Computed properties of Cd2Al2Se5 (P-3m1)

Cd2Al2Se5 was modelled from Mg2Al2Se5 (P-3m1) by replacing Mg by Cd.

Method
We optimised the atoms and lattice with plane-wave HSE06+D3 in VASP, keeping the symmetry. For comparison we relaxed it with r2SCAN+D3(BJ) (our DFT code) and the machine-learned potential SevenNet-l3i5+D3(BJ).

Computing times, on virtual CPUs of a shared AMD EPYC server
Method | k-points | One run
HSE06+D3 (VASP) | 4×4×1 | not given
r2SCAN+D3(BJ) (our DFT code) | 8×8×2 | 40 s on 1 CPU
r2SCAN (VASP) | 8×8×2 | not given
TM (VASP) | 8×8×2 | not given
HSE12s (VASP) | 4×4×1 | not given
SevenNet-l3i5+D3(BJ) | n/a | under 1 s on 1 CPU
One run is the wall time to compute the 9-atom cell from scratch, at fixed geometry with those k-points, plus any analysis of its bands, orbitals and charges, which differs between methods. Semilocal runs correct the energies, forces and stresses of HSE06+D3 (VASP) for a coarse k-mesh, and a single run's time leaves them out.

HSE06+D3 (VASP): In tests on layered crystals, this functional mostly had a layer's own lattice within 1%, but put the layers 2 to 3% too far apart. The HSE06+D3 k-mesh is coarse, which can put its gap about 0.05 eV off.

Structure
The crystal is trigonal (P-3m1). Its primitive cell in fractional coordinates:
a, b, c = 3.943, 3.943, 16.382 Å; α, β, γ = 90°, 90°, 120°
Cd 0.3333 0.6667 0.1019
Cd 0.6667 0.3333 0.8981
Al 0.3333 0.6667 0.6667
Al 0.6667 0.3333 0.3333
Se 0 0 0
Se 0.3333 0.6667 0.3951
Se 0.6667 0.3333 0.6049
Se 0.3333 0.6667 0.8061
Se 0.6667 0.3333 0.1939

Properties
Band gap (eV): HSE06+D3 gives 1.34, r2SCAN+D3(BJ) gives 1.08
Formation energy (eV/atom): r2SCAN+D3(BJ) gives −0.826, SevenNet-l3i5+D3(BJ) gives −0.649
Volume per atom (Å³): HSE06+D3 gives 24.50, r2SCAN+D3(BJ) gives 24.26, SevenNet-l3i5+D3(BJ) gives 24.34
Bulk modulus (GPa): SevenNet-l3i5+D3(BJ) gives 40

In HSE06+D3 the gap is direct; the valence edge is mainly Se p; the conduction edge is mainly Se s and Al s. rVV10 in the program VASP disagrees on the band gap, giving 0.09 eV. All-electron LDA in the program FLEUR disagrees on the band gap, giving 0.26 eV.

Stability
At 0 K, HSE06+D3 finds no imaginary vibration at the zone centre.